Orthorhombic CaPbTi2O5Se from first principles

This crystal was modelled from Pb2Ti2O5S (Amm2; itself made from PbTiO3 by substitution) by replacing 50% of the Pb by Ca in an ordered pattern, then replacing S by Se.

Method
Our DFT code relaxed the cell in PBE, with our DFT code's soft PAW datasets, plane waves to 420 eV, Gaussian smearing of 0.02 eV. That geometry also served for the hybrid HSEsol (VASP). A copy was also relaxed with the machine-learned potential SevenNet-l3i5.

Computing times, on virtual CPUs of a shared Intel Xeon (Granite Rapids) server
Method | k-points | One run
PBE (our DFT code) | 7×4×4 | 54 s on 1 CPU
r2SCAN (our DFT code) | 7×4×4 | 58 s on 1 CPU
HSEsol (VASP) | 4×2×2 | not given
SevenNet-l3i5 | n/a | 1.3 s on 1 CPU
One run is the wall time to compute the 10-atom cell from scratch, at fixed geometry with those k-points, plus any analysis of its bands, orbitals and charges, which differs between methods.

Spin-orbit coupling is left out of the properties listed below, though the crystal holds Pb.

Structure
data_CaPbTi2O5Se
_symmetry_space_group_name_H-M 'Amm2'
_symmetry_Int_Tables_number 38
_cell_length_a 3.622
_cell_length_b 8.966
_cell_length_c 9.821
_cell_angle_alpha 90
_cell_angle_beta 90
_cell_angle_gamma 90
loop_
_atom_site_label
_atom_site_fract_x
_atom_site_fract_y
_atom_site_fract_z
O1 0 0.2248 0.2684
O2 0.5 0.1597 0.0256
O3 0.5 0 0.2706
Se1 0.5 0 0.6881
Ti1 0.5 0.2032 0.1986
Ca1 0 0 0.9299
Pb1 0 0 0.4359

Stability
At 0 K, PBE finds it unstable against strain.

Properties
Band gap (eV): PBE gives 1.16, HSEsol gives 2.08
Formation energy (eV/atom): PBE gives −2.406, SevenNet-l3i5 gives −2.414
Volume per atom (Å³): PBE gives 15.95, SevenNet-l3i5 gives 16.06
Harmonic-mean hole mass (m_e): PBE gives 0.58
Highest TO phonon at Γ (cm⁻¹): PBE gives 791, SevenNet-l3i5 gives 775

In PBE the gap is nearly direct; the valence edge is mainly Se p; the conduction edge is mainly Ti d.